Computed properties of HgZn4Se4Te (Imm2)

The starting structure is that of Zn5Se4Te (I-4m2), with 1/5 of the Zn replaced by Hg in one ordered arrangement.

Method
The geometry is from PBE (VASP, 450 eV cutoff) under symmetry constraints. Single-point runs followed with r2SCAN+D4 (VASP). Values from the machine-learned potential SevenNet-l3i5 follow a separate relaxation.

Computing times, on virtual CPUs of a shared server
Method | k-points | One run
PBE (VASP) | 6×6×6 | 5.6 min on 2 CPUs
r2SCAN+D4 (VASP) | 6×6×6 | 13 min on 8 CPUs
SevenNet-l3i5 | n/a | under 1 s on 1 CPU
One run is the wall time to compute the 10-atom cell from scratch, at fixed geometry with those k-points, plus any analysis of its bands, orbitals and charges, which differs between methods.

Spin-orbit coupling is left out of the properties listed below, though the crystal holds Hg and Te.

Structure
The crystal is orthorhombic (Imm2). Its primitive cell in JSON:
{"lattice_angstrom": [[0.0, -4.189, 0.0], [-4.1892, 0.0, 0.0], [2.0946, -2.0945, -14.8708]], "species": ["Zn", "Zn", "Zn", "Zn", "Se", "Se", "Se", "Se", "Te", "Hg"], "fractional": [[0.8, 0.2, 0.4], [0.192, 0.808, 0.6159], [0.5988, 0.4012, 0.8024], [0.006, 0.994, 0.9881], [0.6453, 0.8547, 0.7093], [0.0524, 0.4476, 0.8951], [0.4601, 0.0399, 0.0798], [0.8461, 0.6539, 0.3077], [0.246, 0.254, 0.508], [0.4032, 0.5968, 0.1936]]}

Stability
At 0 K, PBE finds no imaginary vibration at the zone centre.

Properties
Property | Method and value
Band gap (eV) | PBE gives 0.37, r2SCAN+D4 gives 0.80
Formation energy (eV/atom) | PBE gives −0.539, SevenNet-l3i5 gives −0.553
Volume per atom (Å³) | PBE gives 26.10, SevenNet-l3i5 gives 26.15
Bulk modulus (GPa) | PBE gives 50, SevenNet-l3i5 gives 51

In PBE the gap is direct; the valence edge is mainly Se p and Te p; the conduction edge is mainly Zn s and Se s.